Relaxed structures: Ga3Bi

In Ga3Bi, one Bi atom in 6 was replaced by Sb or Pb. All runs used one cell of 24 atoms, in which the atoms and the lattice relaxed.

Ga3Bi (P63/mmc), relaxed in r2SCAN (VASP):
{"group": "P6_3/mmc", "cell": {"a": 6.766, "c": 4.527}, "sites": [["Bi", "2d", "1/3", "2/3", 0.75], ["Ga", "6h", 0.1497, 0.2995, 0.25]]}

Sb substituting for Bi in Ga3Bi (P63/mmc), 1 in 6, relaxed in PBEsol (GPAW):
{"group": "R32", "cell": {"a": 10.997, "c": 14.72}, "sites": [["Bi", "6c", 0, 0, 0.1429], ["Bi", "9d", 0, 0.3343, 0], ["Ga", "9d", 0, 0.784, 0], ["Ga", "9e", 0, 0.5109, 0.5], ["Ga", "18f", 0.0074, 0.8473, 0.3248], ["Ga", "18f", 0.0085, 0.5145, 0.1658], ["Sb", "3b", 0, 0, 0.5]]}

Pb substituting for Bi in Ga3Bi (P63/mmc), 1 in 6, relaxed in PBEsol (GPAW):
{"group": "R32", "cell": {"a": 11.422, "c": 13.868}, "sites": [["Bi", "6c", 0, 0, 0.3291], ["Bi", "9e", 0, 0.3311, 0.5], ["Ga", "9d", 0, 0.5152, 0], ["Ga", "9e", 0, 0.8256, 0.5], ["Ga", "18f", 0.0014, 0.8181, 0.1638], ["Ga", "18f", 0.0043, 0.5167, 0.3348], ["Pb", "3a", 0, 0, 0]]}
